Relaxed structures: Li2CuSbS4

In Li2CuSbS4, every Sb atom was replaced by P, As, Ta or Bi. Each began in the structure of Li2CuSbS4, and the atoms and the lattice relaxed within its symmetry.

Li2CuPS4 (Pc), relaxed in PBEsol (GPAW):
{"group": "Pc", "cell": {"a": 6.093, "b": 6.336, "c": 9.799, "beta": 128.26}, "sites": [["Cu", "2a", 0.2598, 0.3134, 0.7534], ["Li", "2a", 0.7412, 0.3178, 0.2416], ["Li", "2a", 0.9947, 0.1504, 0.0051], ["P", "2a", 0.4997, 0.1842, 0.5002], ["S", "2a", 0.1747, 0.3438, 0.281], ["S", "2a", 0.3801, 0.125, 0.9876], ["S", "2a", 0.5988, 0.3212, 0.7234], ["S", "2a", 0.8467, 0.2028, 0.5077]]}

Li2CuAsS4 (Pc), relaxed in PBEsol (GPAW):
{"group": "Pc", "cell": {"a": 6.2, "b": 6.476, "c": 9.935, "beta": 128.39}, "sites": [["As", "2a", 0.5002, 0.1791, 0.5005], ["Cu", "2a", 0.2566, 0.3191, 0.7522], ["Li", "2a", 0.7417, 0.3237, 0.2427], ["Li", "2a", 0.9959, 0.153, 0.0041], ["S", "2a", 0.1594, 0.3478, 0.27], ["S", "2a", 0.375, 0.1439, 0.9874], ["S", "2a", 0.602, 0.3253, 0.7344], ["S", "2a", 0.8649, 0.1981, 0.5086]]}

Li2CuTaS4 (Pc), relaxed in PBEsol (GPAW):
{"group": "Pc", "cell": {"a": 6.308, "b": 6.632, "c": 10.014, "beta": 128.68}, "sites": [["Cu", "2a", 0.258, 0.3234, 0.7521], ["Li", "2a", 0.7438, 0.3287, 0.2454], ["Li", "2a", 0.998, 0.16, 0.004], ["S", "2a", 0.1504, 0.3496, 0.2619], ["S", "2a", 0.3723, 0.151, 0.9863], ["S", "2a", 0.6068, 0.3241, 0.7404], ["S", "2a", 0.8699, 0.186, 0.5113], ["Ta", "2a", 0.4965, 0.1762, 0.4987]]}

Li2CuBiS4 (Pc), relaxed in PBEsol (GPAW):
{"group": "Pc", "cell": {"a": 6.429, "b": 6.766, "c": 10.204, "beta": 128.91}, "sites": [["Bi", "2a", 0.5003, 0.1683, 0.5006], ["Cu", "2a", 0.2496, 0.331, 0.7487], ["Li", "2a", 0.0011, 0.1616, 0.0028], ["Li", "2a", 0.7443, 0.3371, 0.2471], ["S", "2a", 0.1251, 0.3561, 0.2465], ["S", "2a", 0.365, 0.1828, 0.9868], ["S", "2a", 0.6088, 0.3323, 0.7571], ["S", "2a", 0.9015, 0.1859, 0.5104]]}

Li2CuPS4 (Pc), held on the lattice of Li2CuSbS4, relaxed in r2SCAN (VASP):
{"group": "Pc", "cell": {"a": 6.373, "b": 6.695, "c": 10.104, "beta": 128.88}, "sites": [["Cu", "2a", 0.2595, 0.3139, 0.7534], ["Li", "2a", 0.7409, 0.325, 0.2428], ["Li", "2a", 0.9969, 0.1378, 0.0043], ["P", "2a", 0.4993, 0.1873, 0.4997], ["S", "2a", 0.1872, 0.3452, 0.2863], ["S", "2a", 0.3854, 0.1084, 0.9848], ["S", "2a", 0.589, 0.3154, 0.7172], ["S", "2a", 0.8375, 0.204, 0.5115]]}

Li2CuPS4 (Pc), held on the lattice of Li2CuSbS4, relaxed in PBEsol (GPAW):
{"group": "Pc", "cell": {"a": 6.343, "b": 6.659, "c": 10.092, "beta": 128.75}, "sites": [["Cu", "2a", 0.2591, 0.3118, 0.7541], ["Li", "2a", 0.7396, 0.3251, 0.2418], ["Li", "2a", 0.9986, 0.1374, 0.0051], ["P", "2a", 0.4991, 0.1888, 0.4997], ["S", "2a", 0.1868, 0.3498, 0.2852], ["S", "2a", 0.3834, 0.1108, 0.9827], ["S", "2a", 0.5874, 0.3148, 0.7188], ["S", "2a", 0.8417, 0.2077, 0.5126]]}
